Computed properties of Pt5LiAg2 (I4/mmm)

Pt5LiAg2 was derived from Pt5PdAg2 (I4/mmm) by replacing Pd by Li.

Method
The geometry is from r2SCAN (VASP, 520 eV cutoff) under symmetry constraints. Values from PBEsol (GPAW) and the machine-learned potential PET-MAD-S 1.6 follow a separate relaxation.

Computing times, on virtual CPUs of a shared Intel Xeon server
Method | k-points | One run
r2SCAN (VASP) | 9×9×9 | not given
r2SCAN (GPAW) | 9×9×9 | 16 min on 8 CPUs
PBEsol (GPAW) | 9×9×9 | 4.8 min on 8 CPUs
PET-MAD-S 1.6 | n/a | under 1 s on 1 CPU
One run is the wall time to compute the 8-atom cell from scratch, at fixed geometry with those k-points, plus any analysis of its bands, orbitals and charges, which differs between methods.

The density of states is a broadened average over interpolated bands, and can be 20% or more from the value at the Fermi level itself.

Structure
The crystal is tetragonal (I4/mmm). Its primitive cell in fractional coordinates:
a, b, c = 3.911, 3.911, 8.429 Å; α, β, γ = 76.59°, 103.41°, 90°
Li 0 0 0
Ag 0.7493 0.2507 0.4987
Ag 0.2507 0.7493 0.5013
Pt 0.5 0.5 0
Pt 0.384 0.116 0.7679
Pt 0.616 0.884 0.2321
Pt 0.884 0.616 0.7679
Pt 0.116 0.384 0.2321

Properties
Property | r2SCAN | PBEsol | PET-MAD-S 1.6
Formation energy (eV/atom) | −0.220 | −0.158 | −0.197
Volume per atom (Å³) | 15.22 | 14.89 | 15.30
Bulk modulus (GPa) | n/a | n/a | 157
Density of states at E_F (states/eV per atom) | 0.58 | 0.63 | n/a

It has no band gap in r2SCAN, and the states at the Fermi level are mainly Pt d.

Stability
At 0 K, PET-MAD-S 1.6 finds no imaginary vibration in a supercell of 32 atoms.